Relaxed structures: In3Al2P4As

In In3Al2P4As, every P atom was replaced by N or Sb. Each began in the structure of In3Al2P4As, and the atoms and the lattice relaxed within its symmetry.

In3Al2P4As (Imm2), relaxed in mBEEF (VASP):
{"group": "Imm2", "cell": {"a": 4.065, "b": 4.075, "c": 28.909}, "sites": [["Al", "2b", 0, 0.5, 0.6042], ["Al", "2b", 0, 0.5, 0.7984], ["As", "2a", 0, 0, 0.5567], ["In", "2b", 0, 0.5, 0.0004], ["In", "2b", 0, 0.5, 0.2014], ["In", "2b", 0, 0.5, 0.3955], ["P", "2a", 0, 0, 0.1484], ["P", "2a", 0, 0, 0.3426], ["P", "2a", 0, 0, 0.7544], ["P", "2a", 0, 0, 0.948]]}

In3Al2N4As (Imm2), relaxed in r2SCAN (VASP):
{"group": "Imm2", "cell": {"a": 3.425, "b": 3.579, "c": 25.141}, "sites": [["Al", "2b", 0, 0.5, 0.6225], ["Al", "2b", 0, 0.5, 0.7976], ["As", "2a", 0, 0, 0.5605], ["In", "2b", 0, 0.5, 0.2109], ["In", "2b", 0, 0.5, 0.3831], ["In", "2b", 0, 0.5, 0.9841], ["N", "2a", 0, 0, 0.1597], ["N", "2a", 0, 0, 0.3332], ["N", "2a", 0, 0, 0.763], ["N", "2a", 0, 0, 0.9354]]}

In3Al2N4As (Imm2), relaxed in PBEsol (VASP):
{"group": "Imm2", "cell": {"a": 3.414, "b": 3.575, "c": 25.137}, "sites": [["Al", "2b", 0, 0.5, 0.623], ["Al", "2b", 0, 0.5, 0.7975], ["As", "2a", 0, 0, 0.5603], ["In", "2b", 0, 0.5, 0.211], ["In", "2b", 0, 0.5, 0.3829], ["In", "2b", 0, 0.5, 0.9834], ["N", "2a", 0, 0, 0.1602], ["N", "2a", 0, 0, 0.3334], ["N", "2a", 0, 0, 0.763], ["N", "2a", 0, 0, 0.9352]]}

In3Al2Sb4As (Imm2), relaxed in PBEsol (VASP):
{"group": "Imm2", "cell": {"a": 4.441, "b": 4.459, "c": 31.302}, "sites": [["Al", "2a", 0, 0, 0.2013], ["Al", "2a", 0, 0, 0.4044], ["As", "2b", 0, 0.5, 0.9443], ["In", "2a", 0, 0, 0.5993], ["In", "2a", 0, 0, 0.8031], ["In", "2a", 0, 0, 0.9917], ["Sb", "2b", 0, 0.5, 0.1537], ["Sb", "2b", 0, 0.5, 0.3573], ["Sb", "2b", 0, 0.5, 0.5458], ["Sb", "2b", 0, 0.5, 0.7491]]}

In3Al2Sb4As (Imm2), relaxed in mBEEF (VASP):
{"group": "Imm2", "cell": {"a": 4.444, "b": 4.465, "c": 31.459}, "sites": [["Al", "2a", 0, 0, 0.2012], ["Al", "2a", 0, 0, 0.404], ["As", "2b", 0, 0.5, 0.9444], ["In", "2a", 0, 0, 0.5996], ["In", "2a", 0, 0, 0.8026], ["In", "2a", 0, 0, 0.9924], ["Sb", "2b", 0, 0.5, 0.1539], ["Sb", "2b", 0, 0.5, 0.3568], ["Sb", "2b", 0, 0.5, 0.5463], ["Sb", "2b", 0, 0.5, 0.7488]]}
